Relaxed structures: Mo2B

Biaxial strain was applied to Mo2B in the (001) plane. Positive strain is tensile. The atoms and the rest of the lattice relaxed, so that the only stress is the imposed one.

Mo2B (I4/mcm), -0.5% biaxial strain in the (001) plane, relaxed in r2SCAN (VASP):
{"group": "I4/mcm", "cell": {"a": 5.519, "c": 4.774}, "sites": [["B", "4a", 0, 0, 0.25], ["Mo", "8h", 0.1697, 0.3303, 0.5]]}

Mo2B (I4/mcm), -0.5% biaxial strain in the (001) plane, relaxed in PBEsol (VASP):
{"group": "I4/mcm", "cell": {"a": 5.483, "c": 4.75}, "sites": [["B", "4a", 0, 0, 0.25], ["Mo", "8h", 0.1693, 0.3307, 0.5]]}

Mo2B (I4/mcm), +0.5% biaxial strain in the (001) plane, relaxed in r2SCAN (VASP):
{"group": "I4/mcm", "cell": {"a": 5.574, "c": 4.733}, "sites": [["B", "4a", 0, 0, 0.25], ["Mo", "8h", 0.1696, 0.3304, 0.5]]}

Mo2B (I4/mcm), +0.5% biaxial strain in the (001) plane, relaxed in PBEsol (VASP):
{"group": "I4/mcm", "cell": {"a": 5.538, "c": 4.707}, "sites": [["B", "4a", 0, 0, 0.25], ["Mo", "8h", 0.1691, 0.3309, 0.5]]}

Mo2B (I4/mcm), +1% biaxial strain in the (001) plane, relaxed in r2SCAN (VASP):
{"group": "I4/mcm", "cell": {"a": 5.602, "c": 4.713}, "sites": [["B", "4a", 0, 0, 0.25], ["Mo", "8h", 0.1696, 0.3304, 0.5]]}

Mo2B (I4/mcm), +1% biaxial strain in the (001) plane, relaxed in PBEsol (VASP):
{"group": "I4/mcm", "cell": {"a": 5.565, "c": 4.687}, "sites": [["B", "4a", 0, 0, 0.25], ["Mo", "8h", 0.1691, 0.3309, 0.5]]}

Mo2B (I4/mcm), +1% biaxial strain in the (001) plane, other dimensions held, relaxed in r2SCAN (VASP):
{"group": "I4/mcm", "cell": {"a": 5.602, "c": 4.753}, "sites": [["B", "4a", 0, 0, 0.25], ["Mo", "8h", 0.1698, 0.3302, 0.5]]}

Mo2B (I4/mcm), +1% biaxial strain in the (001) plane, other dimensions held, relaxed in PBEsol (VASP):
{"group": "I4/mcm", "cell": {"a": 5.565, "c": 4.728}, "sites": [["B", "4a", 0, 0, 0.25], ["Mo", "8h", 0.1693, 0.3307, 0.5]]}
